Relaxed structures: Cd3Pt4Zn

In Cd3Pt4Zn, every Zn atom was replaced by Ga, Ag, In or Hg. Each began in the structure of Cd3Pt4Zn, and the atoms and the lattice relaxed within its symmetry.

Cd3Pt4Zn (I4/mmm), relaxed in r2SCAN+SOC:
{"group": "I4/mmm", "cell": {"a": 4.149, "c": 15.148}, "sites": [["Cd", "2a", 0, 0, 0], ["Cd", "4e", 0, 0, 0.25], ["Pt", "8g", 0, 0.5, 0.1198], ["Zn", "2b", 0, 0, 0.5]]}

Cd3Pt4Zn (I4/mmm), relaxed in HSE12:
{"group": "I4/mmm", "cell": {"a": 4.191, "c": 14.901}, "sites": [["Cd", "2a", 0, 0, 0], ["Cd", "4e", 0, 0, 0.25], ["Pt", "8g", 0, 0.5, 0.1197], ["Zn", "2b", 0, 0, 0.5]]}

Cd3Pt4Ga (I4/mmm), relaxed in PBEsol (doubtful: two programs disagree under PBEsol):
{"group": "I4/mmm", "cell": {"a": 4.134, "c": 15.097}, "sites": [["Cd", "2a", 0, 0, 0], ["Cd", "4e", 0, 0, 0.2492], ["Ga", "2b", 0, 0, 0.5], ["Pt", "8g", 0, 0.5, 0.1185]]}

Cd3Pt4Ga (I4/mmm), relaxed in HSE12:
{"group": "I4/mmm", "cell": {"a": 4.181, "c": 15.014}, "sites": [["Cd", "2a", 0, 0, 0], ["Cd", "4e", 0, 0, 0.2491], ["Ga", "2b", 0, 0, 0.5], ["Pt", "8g", 0, 0.5, 0.1178]]}

Cd3Pt4Ag (I4/mmm), relaxed in PBEsol:
{"group": "I4/mmm", "cell": {"a": 4.108, "c": 15.535}, "sites": [["Ag", "2b", 0, 0, 0.5], ["Cd", "2a", 0, 0, 0], ["Cd", "4e", 0, 0, 0.2504], ["Pt", "8g", 0, 0.5, 0.1252]]}

Cd3Pt4Ag (I4/mmm), relaxed in HSE12:
{"group": "I4/mmm", "cell": {"a": 4.188, "c": 15.315}, "sites": [["Ag", "2b", 0, 0, 0.5], ["Cd", "2a", 0, 0, 0], ["Cd", "4e", 0, 0, 0.2505], ["Pt", "8g", 0, 0.5, 0.1258]]}

Cd3Pt4In (I4/mmm), relaxed in PBEsol:
{"group": "I4/mmm", "cell": {"a": 4.182, "c": 15.341}, "sites": [["Cd", "2a", 0, 0, 0], ["Cd", "4e", 0, 0, 0.2492], ["In", "2b", 0, 0, 0.5], ["Pt", "8g", 0, 0.5, 0.1236]]}

Cd3Pt4In (I4/mmm), relaxed in HSE12:
{"group": "I4/mmm", "cell": {"a": 4.233, "c": 15.254}, "sites": [["Cd", "2a", 0, 0, 0], ["Cd", "4e", 0, 0, 0.2491], ["In", "2b", 0, 0, 0.5], ["Pt", "8g", 0, 0.5, 0.123]]}

Cd3Pt4Hg (I4/mmm), relaxed in PBEsol:
{"group": "I4/mmm", "cell": {"a": 4.167, "c": 15.443}, "sites": [["Cd", "2a", 0, 0, 0], ["Cd", "4e", 0, 0, 0.2501], ["Hg", "2b", 0, 0, 0.5], ["Pt", "8g", 0, 0.5, 0.126]]}

Cd3Pt4Hg (I4/mmm), relaxed in r2SCAN+SOC:
{"group": "I4/mmm", "cell": {"a": 4.193, "c": 15.554}, "sites": [["Cd", "2a", 0, 0, 0], ["Cd", "4e", 0, 0, 0.2501], ["Hg", "2b", 0, 0, 0.5], ["Pt", "8g", 0, 0.5, 0.1259]]}

Cd3Pt4Hg (I4/mmm), relaxed in HSE06:
{"group": "I4/mmm", "cell": {"a": 4.226, "c": 15.384}, "sites": [["Cd", "2a", 0, 0, 0], ["Cd", "4e", 0, 0, 0.2501], ["Hg", "2b", 0, 0, 0.5], ["Pt", "8g", 0, 0.5, 0.1258]]}

Cd3Pt4Hg (I4/mmm), relaxed in HSE12:
{"group": "I4/mmm", "cell": {"a": 4.228, "c": 15.325}, "sites": [["Cd", "2a", 0, 0, 0], ["Cd", "4e", 0, 0, 0.2501], ["Hg", "2b", 0, 0, 0.5], ["Pt", "8g", 0, 0.5, 0.1258]]}

Cd3Pt4Hg (I4/mmm), held on the lattice of Cd3Pt4Zn, relaxed in r2SCAN:
{"group": "I4/mmm", "cell": {"a": 4.161, "c": 15.086}, "sites": [["Cd", "2a", 0, 0, 0], ["Cd", "4e", 0, 0, 0.2501], ["Hg", "2b", 0, 0, 0.5], ["Pt", "8g", 0, 0.5, 0.1261]]}

Cd3Pt4Hg (I4/mmm), held on the lattice of Cd3Pt4Zn, relaxed in PBEsol:
{"group": "I4/mmm", "cell": {"a": 4.125, "c": 15.041}, "sites": [["Cd", "2a", 0, 0, 0], ["Cd", "4e", 0, 0, 0.2501], ["Hg", "2b", 0, 0, 0.5], ["Pt", "8g", 0, 0.5, 0.126]]}

Cd3Pt4Hg (I4/mmm), held on the lattice of Cd3Pt4Zn, relaxed in HSE12:
{"group": "I4/mmm", "cell": {"a": 4.191, "c": 14.902}, "sites": [["Cd", "2a", 0, 0, 0], ["Cd", "4e", 0, 0, 0.2501], ["Hg", "2b", 0, 0, 0.5], ["Pt", "8g", 0, 0.5, 0.1259]]}
